Crystal record: MgZnSi (P-6m2)

MgZnSi was built from CdZnSi (P-6m2; itself made from LiZnGe by substitution) by replacing Cd by Mg.

Method
PBE: plane-wave DFT (GPAW), gave the structure
PET-MAD-S 1.6: machine-learned potential, relaxed for itself

Computing times, on virtual CPUs of a shared server
Method | k-points | One run
PBE (GPAW) | 9×9×3 | 1.9 min on 2 CPUs
PET-MAD-S 1.6 | n/a | under 1 s on 1 CPU
One run is the wall time to compute the 9-atom cell from scratch, at fixed geometry with those k-points, plus any analysis of its bands, orbitals and charges, which differs between methods.

A machine-learned potential finds that this structure, once disturbed, distorts and gains at least 35 meV per atom. The density of states is a broadened average over interpolated bands, and can be 20% or more from the value at the Fermi level itself.

Properties
Property | PBE | PET-MAD-S 1.6
Formation energy (eV/atom) | 0.019 | 0.016
Volume per atom (Å³) | 17.83 | 17.97
Bulk modulus (GPa) | n/a | 57
Density of states at E_F (states/eV per atom) | 0.26 | n/a

It has no band gap in PBE.

Stability
At 0 K, PET-MAD-S 1.6 finds it unstable, with imaginary vibration at the zone centre (down to 59i cm⁻¹).

Structure
The crystal is hexagonal, P-6m2 (No. 187), with a = 4.160 Å, c = 10.710 Å. Its sites are Si 2h (1/3, 2/3, 0.3429), 1e (2/3, 1/3, 0); Zn 2i (2/3, 1/3, 0.3162), 1c (1/3, 2/3, 0); Mg 2g (0, 0, 0.1660), 1b (0, 0, 1/2).